Relaxed structures: Sc4As3S

In Sc4As3S, one Sc atom in 16 (next to 4 As and 2 S) was replaced by V, In or Lu. All runs used one cell of 32 atoms, in which the atoms and the lattice relaxed.

V substituting for Sc (next to 4 As and 2 S) in Sc4As3S (Cmmm), 1 in 16, spin-polarized, relaxed in r2SCAN:
{"group": "Imm2", "cell": {"a": 10.798, "b": 15.285, "c": 7.647}, "sites": [["As", "4c", 0.2477, 0, 0.7496], ["As", "4c", 0.2499, 0, 0.2497], ["As", "4d", 0, 0.1227, 0.5032], ["As", "4d", 0, 0.3747, 0.4999], ["As", "8e", 0.25, 0.2502, 0.7496], ["S", "4d", 0, 0.1237, 0.9974], ["S", "4d", 0, 0.3744, 0.0007], ["Sc", "2a", 0, 0, 0.2487], ["Sc", "2b", 0, 0.5, 0.2507], ["Sc", "2b", 0, 0.5, 0.7497], ["Sc", "4d", 0, 0.2487, 0.7488], ["Sc", "4d", 0, 0.2492, 0.2526], ["Sc", "8e", 0.2486, 0.1244, 0.9988], ["Sc", "8e", 0.2495, 0.1246, 0.5003], ["V", "2a", 0, 0, 0.7519]]}

V substituting for Sc (next to 4 As and 2 S) in Sc4As3S (Cmmm), 1 in 16, spin-polarized, relaxed in PBEsol:
{"group": "Imm2", "cell": {"a": 10.653, "b": 15.075, "c": 7.546}, "sites": [["As", "4c", 0.2453, 0, 0.7493], ["As", "4c", 0.2499, 0, 0.2496], ["As", "4d", 0, 0.1203, 0.5066], ["As", "4d", 0, 0.3743, 0.4994], ["As", "8e", 0.25, 0.2502, 0.7497], ["S", "4d", 0, 0.1226, 0.9949], ["S", "4d", 0, 0.3741, 0.0012], ["Sc", "2a", 0, 0, 0.2433], ["Sc", "2b", 0, 0.5, 0.249], ["Sc", "2b", 0, 0.5, 0.751], ["Sc", "4d", 0, 0.247, 0.2517], ["Sc", "4d", 0, 0.2485, 0.7512], ["Sc", "8e", 0.2473, 0.1244, 0.9986], ["Sc", "8e", 0.2492, 0.3753, 0.0001], ["V", "2a", 0, 0, 0.7553]]}

In substituting for Sc (next to 4 As and 2 S) in Sc4As3S (Cmmm), 1 in 16, relaxed in r2SCAN:
{"group": "Imm2", "cell": {"a": 10.847, "b": 15.425, "c": 7.697}, "sites": [["As", "4c", 0.2493, 0, 0.2512], ["As", "4c", 0.2494, 0.5, 0.2526], ["As", "4d", 0, 0.1297, 0.4928], ["As", "4d", 0, 0.376, 0.5019], ["As", "8e", 0.2494, 0.2491, 0.7507], ["In", "2a", 0, 0, 0.7259], ["S", "4d", 0, 0.1307, 0.0084], ["S", "4d", 0, 0.3763, 0.0002], ["Sc", "2a", 0, 0, 0.2478], ["Sc", "2b", 0, 0.5, 0.2526], ["Sc", "2b", 0, 0.5, 0.751], ["Sc", "4d", 0, 0.2514, 0.7508], ["Sc", "4d", 0, 0.2554, 0.2482], ["Sc", "8e", 0.2492, 0.3742, 0.9986], ["Sc", "8e", 0.2492, 0.1258, 0.0033]]}

In substituting for Sc (next to 4 As and 2 S) in Sc4As3S (Cmmm), 1 in 16, relaxed in PBEsol:
{"group": "Imm2", "cell": {"a": 10.72, "b": 15.248, "c": 7.607}, "sites": [["As", "4c", 0.2493, 0, 0.2514], ["As", "4c", 0.2495, 0.5, 0.253], ["As", "4d", 0, 0.1305, 0.492], ["As", "4d", 0, 0.3762, 0.5021], ["As", "8e", 0.2495, 0.249, 0.7508], ["In", "2a", 0, 0, 0.7252], ["S", "4d", 0, 0.1303, 0.0079], ["S", "4d", 0, 0.3765, 0.0001], ["Sc", "2a", 0, 0, 0.2467], ["Sc", "2b", 0, 0.5, 0.2505], ["Sc", "2b", 0, 0.5, 0.7532], ["Sc", "4d", 0, 0.2517, 0.753], ["Sc", "4d", 0, 0.2562, 0.2463], ["Sc", "8e", 0.2481, 0.3742, 0.9987], ["Sc", "8e", 0.2485, 0.1259, 0.0037]]}

Lu substituting for Sc (next to 4 As and 2 S) in Sc4As3S (Cmmm), 1 in 16, relaxed in r2SCAN:
{"group": "Imm2", "cell": {"a": 10.861, "b": 15.347, "c": 7.669}, "sites": [["As", "4c", 0.2467, 0.5, 0.2501], ["As", "4c", 0.25, 0, 0.25], ["As", "4d", 0, 0.127, 0.4967], ["As", "4d", 0, 0.3753, 0.5004], ["As", "8e", 0.2499, 0.2498, 0.7499], ["Lu", "2a", 0, 0, 0.7522], ["S", "4d", 0, 0.1265, 0.0028], ["S", "4d", 0, 0.3752, 0.9993], ["Sc", "2a", 0, 0, 0.2522], ["Sc", "2b", 0, 0.5, 0.2504], ["Sc", "2b", 0, 0.5, 0.7499], ["Sc", "4d", 0, 0.2507, 0.7489], ["Sc", "4d", 0, 0.2515, 0.2496], ["Sc", "8e", 0.2493, 0.3748, 0.5006], ["Sc", "8e", 0.2496, 0.3748, 0.9995]]}

Lu substituting for Sc (next to 4 As and 2 S) in Sc4As3S (Cmmm), 1 in 16, relaxed in PBEsol:
{"group": "Imm2", "cell": {"a": 10.734, "b": 15.166, "c": 7.579}, "sites": [["As", "4c", 0.2465, 0.5, 0.2502], ["As", "4c", 0.25, 0, 0.25], ["As", "4d", 0, 0.1273, 0.4963], ["As", "4d", 0, 0.3754, 0.5005], ["As", "8e", 0.2499, 0.2498, 0.75], ["Lu", "2a", 0, 0, 0.7532], ["S", "4d", 0, 0.1267, 0.0031], ["S", "4d", 0, 0.3753, 0.9992], ["Sc", "2a", 0, 0, 0.2503], ["Sc", "2b", 0, 0.5, 0.2486], ["Sc", "2b", 0, 0.5, 0.7517], ["Sc", "4d", 0, 0.2506, 0.7508], ["Sc", "4d", 0, 0.2518, 0.2478], ["Sc", "8e", 0.2488, 0.3749, 0.9996], ["Sc", "8e", 0.2497, 0.1252, 0.0005]]}
